Relaxed structures: AlIn3S6

One point defect at a time was put into AlIn3S6: S vacancy (site 1 of 2); H interstitial. The perfect cell has 30 atoms. Its lattice was held, and the atoms relaxed.

A neutral S vacancy (site 1 of 2) in AlIn3S6 (R3), 30-atom cell, relaxed in PBEsol:
29
Lattice="6.4358 0 0 3.2179 5.5736 0 0 0 17.2498" pbc="T T T"
Al 6.49 3.687 0.257
S 2.151 3.506 1.426
S 2.441 0.026 1.489
S 5.255 1.972 1.453
In 3.293 5.559 2.395
In 3.344 1.889 3.278
S 7.451 1.866 4.277
S 4.164 4.054 4.415
S 4.706 0.093 4.557
In 6.394 3.91 5.583
Al 0.3 0.387 5.886
S 5.696 2.074 7.225
S 5.298 5.51 7.254
In 2.87 2.638 7.502
In 6.315 3.523 9.426
S 4.135 0.118 9.987
S 1.317 1.643 10.112
S 3.967 3.311 10.078
In 9.536 5.423 11.206
Al 3.139 1.676 11.663
S 5.223 1.527 12.941
S 5.18 5.566 12.918
S 2.326 3.592 12.972
In 6.411 3.576 13.899
In 3.211 5.468 14.75
S 7.332 2.003 15.923
S 4.605 3.674 15.914
S 7.375 5.241 15.875
In 3.23 1.794 16.905

A neutral H interstitial in AlIn3S6 (R3), 30-atom cell, relaxed in PBEsol:
31
Lattice="6.4358 0 0 3.2179 5.5736 0 0 0 17.2498" pbc="T T T"
Al 6.304 3.729 0.119
S 2.283 0.054 1.375
S 5.149 2.073 1.414
S 8.3 3.633 1.535
In 6.453 0.142 2.464
H 7.536 3.814 2.671
In 3.252 1.844 3.295
S 4.582 0.018 4.419
S 0.96 1.634 4.44
S 4.134 3.995 4.371
In 6.399 3.734 5.499
Al 0.001 0 6.018
S 5.568 1.903 7.207
S 8.432 3.891 7.202
S 5.278 5.381 7.222
In 3.208 1.873 8.156
In 6.426 3.721 9.046
S 4.111 0.252 10.126
S 1.351 1.889 10.136
S 4.149 3.457 10.128
In 6.42 0.003 11.146
Al 3.204 1.866 11.734
S 1.99 0.159 12.908
S 5.289 1.649 12.906
S 2.355 3.769 12.916
In 6.429 3.713 13.833
In 6.443 0.022 14.723
S 7.346 2.116 15.835
S 4.522 3.693 15.809
S 7.383 5.265 15.826
In 3.215 1.757 16.841
